Crystal record: Au3SbBi2 (P3m1)

Au3SbBi2 was derived from In3SbBi2 (P3m1; itself made from InBi by substitution) by replacing In by Au.

Method
We optimised the atoms and lattice with plane-wave PBEsol in GPAW, keeping the symmetry. For comparison we relaxed it with the machine-learned potential PET-OMAD-S.

Computing times, on virtual CPUs of a shared server
Method | k-points | One run
PBEsol (GPAW) | 10×10×4 | 3.2 min on 2 CPUs
LAK (VASP) | 10×10×4 | not given
PET-OMAD-S | n/a | under 1 s on 1 CPU
One run is the wall time to compute the 6-atom cell from scratch, at fixed geometry with those k-points, plus any analysis of its bands, orbitals and charges, which differs between methods.

The cell's proportions changed by 47% as it relaxed. A machine-learned potential finds that this structure, once disturbed, distorts and gains at least 209 meV per atom. The density of states is a broadened average over interpolated bands, and can be 20% or more from the value at the Fermi level itself.

Structure
data_Au3SbBi2
_symmetry_space_group_name_H-M 'P3m1'
_symmetry_Int_Tables_number 156
_cell_length_a 3.726
_cell_length_b 3.726
_cell_length_c 13.463
_cell_angle_alpha 90
_cell_angle_beta 90
_cell_angle_gamma 120
loop_
_atom_site_label
_atom_site_fract_x
_atom_site_fract_y
_atom_site_fract_z
Au1 0 0 0.0142
Au2 0.6667 0.3333 0.3574
Au3 0.3333 0.6667 0.6992
Sb1 0.3333 0.6667 0.895
Bi1 0 0 0.2217
Bi2 0.6667 0.3333 0.5625

Stability
At 0 K, PET-OMAD-S finds a vibration that is very soft or unstable. In PBEsol it is unstable against its elements.

Properties
Property | Method and value
Formation energy (eV/atom) | PBEsol gives 0.227, PET-OMAD-S gives 0.250
Volume per atom (Å³) | PBEsol gives 26.98, PET-OMAD-S gives 26.42
Density of states at E_F (states/eV per atom) | PBEsol gives 0.57

It has no band gap in PBEsol. Local-orbital PBE in the program CP2K has no result, as it relaxes the crystal to another structure.